Relaxed structures: Ti

In pure Ti, one Ti atom in 36 (11-fold site) was replaced by Mn or Bi. All runs used one cell of 36 atoms, in which the atoms and the lattice relaxed.

Ti (P6/mmm), relaxed in r2SCAN+rVV10:
{"group": "P6/mmm", "cell": {"a": 4.556, "c": 2.816}, "sites": [["Ti", "1a", 0, 0, 0], ["Ti", "2d", "1/3", "2/3", 0.5]]}

Mn substituting for Ti (11-fold site) in Ti (P6/mmm), 1 in 36, relaxed in r2SCAN:
{"group": "P3m1", "cell": {"a": 9.088, "c": 8.503}, "sites": [["Mn", "1c", "2/3", "1/3", 0.761], ["Ti", "1a", 0, 0, 0.0086], ["Ti", "1a", 0, 0, 0.3418], ["Ti", "1a", 0, 0, 0.6765], ["Ti", "1b", "1/3", "2/3", 0.1756], ["Ti", "1b", "1/3", "2/3", 0.5063], ["Ti", "1b", "1/3", "2/3", 0.8321], ["Ti", "1c", "2/3", "1/3", 0.0521], ["Ti", "1c", "2/3", "1/3", 0.4716], ["Ti", "3d", 0.0121, 0.506, 0.006], ["Ti", "3d", 0.1656, 0.3312, 0.1748], ["Ti", "3d", 0.1656, 0.3312, 0.8373], ["Ti", "3d", 0.168, 0.3361, 0.5058], ["Ti", "3d", 0.3312, 0.1656, 0.5111], ["Ti", "3d", 0.3398, 0.1699, 0.1779], ["Ti", "3d", 0.3541, 0.1771, 0.8491], ["Ti", "3d", 0.5004, 0.0008, 0.3373], ["Ti", "3d", 0.5051, 0.0103, 0.6697]]}

Mn substituting for Ti (11-fold site) in Ti (P6/mmm), 1 in 36, relaxed in PBEsol:
{"group": "P3m1", "cell": {"a": 8.986, "c": 8.419}, "sites": [["Mn", "1a", 0, 0, 0.2373], ["Ti", "1a", 0, 0, 0.5283], ["Ti", "1a", 0, 0, 0.9448], ["Ti", "1b", "1/3", "2/3", 0.3234], ["Ti", "1b", "1/3", "2/3", 0.6582], ["Ti", "1b", "1/3", "2/3", 0.9918], ["Ti", "1c", "2/3", "1/3", 0.1671], ["Ti", "1c", "2/3", "1/3", 0.4939], ["Ti", "1c", "2/3", "1/3", 0.8249], ["Ti", "3d", 0.002, 0.501, 0.1629], ["Ti", "3d", 0.0021, 0.501, 0.826], ["Ti", "3d", 0.1565, 0.313, 0.1511], ["Ti", "3d", 0.1642, 0.3283, 0.8217], ["Ti", "3d", 0.1674, 0.3348, 0.4883], ["Ti", "3d", 0.3239, 0.162, 0.3305], ["Ti", "3d", 0.3326, 0.1663, 0.6628], ["Ti", "3d", 0.3436, 0.1718, 0.9944], ["Ti", "3d", 0.501, 0.002, 0.495]]}

Mn substituting for Ti (11-fold site) in Ti (P6/mmm), 1 in 36, relaxed in r2SCAN+rVV10:
{"group": "P3m1", "cell": {"a": 9.062, "c": 8.48}, "sites": [["Mn", "1c", "2/3", "1/3", 0.7614], ["Ti", "1a", 0, 0, 0.0084], ["Ti", "1a", 0, 0, 0.3419], ["Ti", "1a", 0, 0, 0.6765], ["Ti", "1b", "1/3", "2/3", 0.1756], ["Ti", "1b", "1/3", "2/3", 0.5064], ["Ti", "1b", "1/3", "2/3", 0.8322], ["Ti", "1c", "2/3", "1/3", 0.0532], ["Ti", "1c", "2/3", "1/3", 0.4713], ["Ti", "3d", 0.0118, 0.5059, 0.0059], ["Ti", "3d", 0.1656, 0.3312, 0.8372], ["Ti", "3d", 0.1656, 0.3312, 0.1746], ["Ti", "3d", 0.168, 0.3361, 0.5056], ["Ti", "3d", 0.3312, 0.1656, 0.5112], ["Ti", "3d", 0.3394, 0.1697, 0.1779], ["Ti", "3d", 0.3538, 0.1769, 0.8491], ["Ti", "3d", 0.5005, 0.001, 0.3372], ["Ti", "3d", 0.5052, 0.0103, 0.6697]]}

Mn substituting for Ti (11-fold site) in Ti (P6/mmm), 1 in 36, relaxed in HSE06:
{"group": "P3m1", "cell": {"a": 9.073, "c": 8.493}, "sites": [["Mn", "1b", "1/3", "2/3", 0.7588], ["Ti", "1a", 0, 0, 0.1765], ["Ti", "1a", 0, 0, 0.5071], ["Ti", "1a", 0, 0, 0.8312], ["Ti", "1b", "1/3", "2/3", 0.0465], ["Ti", "1b", "1/3", "2/3", 0.4714], ["Ti", "1c", "2/3", "1/3", 0.0092], ["Ti", "1c", "2/3", "1/3", 0.3418], ["Ti", "1c", "2/3", "1/3", 0.6766], ["Ti", "3d", 0.0095, 0.5048, 0.1776], ["Ti", "3d", 0.0227, 0.5114, 0.8494], ["Ti", "3d", 0.159, 0.3181, 0.0064], ["Ti", "3d", "1/6", "1/3", 0.3377], ["Ti", "3d", 0.1719, 0.3439, 0.6698], ["Ti", "3d", 0.3301, 0.165, 0.5066], ["Ti", "3d", 0.3354, 0.1677, 0.8374], ["Ti", "3d", 0.3357, 0.1679, 0.1756], ["Ti", "3d", 0.5011, 0.0022, 0.5106]]}

Bi substituting for Ti (11-fold site) in Ti (P6/mmm), 1 in 36, relaxed in r2SCAN:
{"group": "P-6m2", "cell": {"a": 9.194, "c": 8.49}, "sites": [["Bi", "1a", 0, 0, 0], ["Ti", "1d", "1/3", "2/3", 0.5], ["Ti", "1e", "2/3", "1/3", 0], ["Ti", "2g", 0, 0, 0.3354], ["Ti", "2h", "1/3", "2/3", 0.1655], ["Ti", "2i", "2/3", "1/3", 0.3333], ["Ti", "3j", 0.1741, 0.3482, 0], ["Ti", "3j", 0.5011, 0.0022, 0], ["Ti", "3k", 0.3345, 0.1672, 0.5], ["Ti", "6n", 0.1698, 0.3395, 0.3386], ["Ti", "6n", 0.3385, 0.1692, 0.1691], ["Ti", "6n", 0.5005, 0.0009, 0.3347]]}

Bi substituting for Ti (11-fold site) in Ti (P6/mmm), 1 in 36, relaxed in PBEsol:
{"group": "P-6m2", "cell": {"a": 9.095, "c": 8.405}, "sites": [["Bi", "1a", 0, 0, 0], ["Ti", "1d", "1/3", "2/3", 0.5], ["Ti", "1e", "2/3", "1/3", 0], ["Ti", "2g", 0, 0, 0.3359], ["Ti", "2h", "1/3", "2/3", 0.1658], ["Ti", "2i", "2/3", "1/3", 0.3329], ["Ti", "3j", 0.1748, 0.3497, 0], ["Ti", "3j", 0.5012, 0.0023, 0], ["Ti", "3k", 0.3347, 0.1674, 0.5], ["Ti", "6n", 0.1699, 0.3398, 0.3386], ["Ti", "6n", 0.3386, 0.1693, 0.169], ["Ti", "6n", 0.5005, 0.001, 0.3345]]}

Bi substituting for Ti (11-fold site) in Ti (P6/mmm), 1 in 36, relaxed in r2SCAN+rVV10:
{"group": "P-6m2", "cell": {"a": 9.168, "c": 8.468}, "sites": [["Bi", "1f", "2/3", "1/3", 0.5], ["Ti", "1b", 0, 0, 0.5], ["Ti", "1c", "1/3", "2/3", 0], ["Ti", "2g", 0, 0, 0.1667], ["Ti", "2h", "1/3", "2/3", 0.3344], ["Ti", "2i", "2/3", "1/3", 0.1646], ["Ti", "3j", 0.3322, 0.1661, 0], ["Ti", "3k", 0.0148, 0.5074, 0.5], ["Ti", "3k", 0.1655, 0.331, 0.5], ["Ti", "6n", 0.0061, 0.5031, 0.1615], ["Ti", "6n", 0.1662, 0.3325, 0.1653], ["Ti", "6n", 0.3285, 0.1642, 0.331]]}

Bi substituting for Ti (11-fold site) in Ti (P6/mmm), 1 in 36, relaxed in HSE06:
{"group": "P-6m2", "cell": {"a": 9.177, "c": 8.467}, "sites": [["Bi", "1e", "2/3", "1/3", 0], ["Ti", "1a", 0, 0, 0], ["Ti", "1d", "1/3", "2/3", 0.5], ["Ti", "2g", 0, 0, 0.3342], ["Ti", "2h", "1/3", "2/3", 0.1655], ["Ti", "2i", "2/3", "1/3", 0.3346], ["Ti", "3j", 0.0136, 0.5068, 0], ["Ti", "3j", 0.1658, 0.3316, 0], ["Ti", "3k", 0.333, 0.1665, 0.5], ["Ti", "6n", 0.0054, 0.5027, 0.3381], ["Ti", "6n", 0.1663, 0.3325, 0.3351], ["Ti", "6n", 0.3272, 0.1636, 0.1688]]}
